Mg2Si2AsP3 (C2)

This crystal was derived from MgSiN2 (I-42d) by replacing N by P, then replacing 25% of the P by As in an ordered pattern.

PBEsol: plane-wave DFT (our DFT code), gave the structure
HSE06@PBE: hybrid DFT (GPAW), at the PBEsol geometry
PET-OMat-S: machine-learned potential, relaxed for itself

Computing times, on virtual CPUs of a shared Intel Xeon (Granite Rapids) server
Method | k-points | One run
PBEsol (our DFT code) | 6×6×6 | 88 s on 1 CPU
HSE06@PBE (GPAW) | 3×3×3 | not given
PET-OMat-S | n/a | under 1 s on 1 CPU
One run is the wall time to compute the 8-atom cell from scratch, at fixed geometry with those k-points, plus any analysis of its bands, orbitals and charges, which differs between methods.

The formation energy's elemental references include orthorhombic P.

The crystal is monoclinic (C2). Its primitive cell in POSCAR format:
Mg2Si2AsP3
1.0
-2.9305 2.8814 5.1119
2.8751 -2.8814 5.0809
2.9305 2.8814 -5.1119
As P Mg Si
1 3 2 2
Direct
0.5885 0.625 0.4635
0.3714 0.8304 0.9526
0.1645 0.125 0.5394
0.8722 0.4196 0.0411
0.0118 0.0123 0.0147
0.7524 0.2377 0.4996
0.2426 0.7531 0.4996
0.4965 0.4969 0.9895

Mg has 1 As at 2.61 and 3 P at 2.53 to 2.55 Å; Si has 1 As at 2.35 and 3 P at 2.25 to 2.26 Å.

Property | Method and value
Band gap (eV) | PBEsol gives 1.11, HSE06@PBE gives 1.86
Formation energy (eV/atom) | PBEsol gives −0.384, PET-OMat-S gives −0.398
Volume per atom (Å³) | PBEsol gives 21.31, PET-OMat-S gives 21.87
Bulk modulus (GPa) | PBEsol gives 72, PET-OMat-S gives 67
Harmonic-mean electron mass (m_e) | PBEsol gives 0.345
Harmonic-mean hole mass (m_e) | PBEsol gives 0.31
Shear modulus (GPa) | PBEsol gives 30, PET-OMat-S gives 31
Debye temperature from elasticity (K) | PBEsol gives 407, PET-OMat-S gives 413

In PBEsol the gap is direct; the valence edge is mainly P p and As p; the conduction edge is mainly Si p.

At 0 K, PBEsol finds no imaginary vibration at the zone centre.